Relaxed structures: SnSi4C5

One point defect at a time was put into SnSi4C5: Si-on-C antisite (site 2 of 5); C vacancy (site 5 of 5); Si vacancy (site 2 of 4). The perfect cell has 40 atoms. Its lattice was held, and the atoms relaxed.

A neutral Si-on-C antisite (site 2 of 5) in SnSi4C5 (R3m), 40-atom cell, relaxed in PBEsol (GPAW):
{"group": "R3m", "cell": {"a": 6.354, "c": 39.237}, "sites": [["C", "3a", 0, 0, 0.0979], ["C", "3a", 0, 0, 0.3711], ["C", "3a", 0, 0, 0.4974], ["C", "3a", 0, 0, 0.6387], ["C", "9b", 0.0001, 0.5001, 0.1], ["C", "9b", 0.0026, 0.5013, 0.3696], ["C", "9b", 0.004, 0.502, 0.893], ["C", "9b", 0.1688, 0.3375, 0.9756], ["C", "9b", 0.1712, 0.3424, 0.828], ["Si", "3a", 0, 0, 0.0504], ["Si", "3a", 0, 0, 0.324], ["Si", "3a", 0, 0, 0.449], ["Si", "3a", 0, 0, 0.8357], ["Si", "3a", 0, 0, 0.8906], ["Si", "9b", 0.0016, 0.5008, 0.8459], ["Si", "9b", 0.0035, 0.5018, 0.3218], ["Si", "9b", 0.1667, 0.3335, 0.3853], ["Si", "9b", 0.1694, 0.3388, 0.7805], ["Sn", "3a", 0, 0, 0.5821], ["Sn", "9b", 0.1768, 0.3536, 0.9213]]}

A neutral C vacancy (site 5 of 5) in SnSi4C5 (R3m), 40-atom cell, relaxed in PBEsol (GPAW):
{"group": "R3m", "cell": {"a": 6.354, "c": 39.237}, "sites": [["C", "3a", 0, 0, 0.139], ["C", "3a", 0, 0, 0.3936], ["C", "3a", 0, 0, 0.6001], ["C", "3a", 0, 0, 0.8692], ["C", "9b", 0.0005, 0.5003, 0.8695], ["C", "9b", 0.0007, 0.5003, 0.1394], ["C", "9b", 0.0014, 0.5007, 0.6006], ["C", "9b", 0.0042, 0.5021, 0.9965], ["C", "9b", 0.167, 0.334, 0.7255], ["Si", "3a", 0, 0, 0.3464], ["Si", "3a", 0, 0, 0.5516], ["Si", "3a", 0, 0, 0.8209], ["Si", "3a", 0, 0, 0.9526], ["Si", "9b", 0.0013, 0.5006, 0.9485], ["Si", "9b", 0.0017, 0.5009, 0.5521], ["Si", "9b", 0.0173, 0.5086, 0.3455], ["Si", "9b", 0.1669, 0.3338, 0.1545], ["Sn", "3a", 0, 0, 0.083], ["Sn", "9b", 0.1678, 0.3355, 0.4168]]}

A neutral Si vacancy (site 2 of 4) in SnSi4C5 (R3m), 40-atom cell, spin-polarized, relaxed in PBEsol (GPAW):
{"group": "R3m", "cell": {"a": 6.354, "c": 39.237}, "sites": [["C", "3a", 0, 0, 0.1032], ["C", "3a", 0, 0, 0.3696], ["C", "3a", 0, 0, 0.4976], ["C", "3a", 0, 0, 0.6367], ["C", "3a", 0, 0, 0.8935], ["C", "9b", 0.001, 0.5005, 0.4971], ["C", "9b", 0.0014, 0.5007, 0.1007], ["C", "9b", 0.0031, 0.5016, 0.893], ["C", "9b", 0.0517, 0.5258, 0.3677], ["C", "9b", 0.1667, 0.3334, 0.973], ["Si", "3a", 0, 0, 0.3215], ["Si", "3a", 0, 0, 0.4495], ["Si", "3a", 0, 0, 0.8459], ["Si", "9b", 0.0019, 0.501, 0.8457], ["Si", "9b", 0.004, 0.502, 0.3206], ["Si", "9b", 0.0046, 0.5023, 0.053], ["Si", "9b", 0.1679, 0.3358, 0.7817], ["Sn", "3a", 0, 0, 0.582], ["Sn", "9b", 0.1669, 0.3337, 0.9172]]}
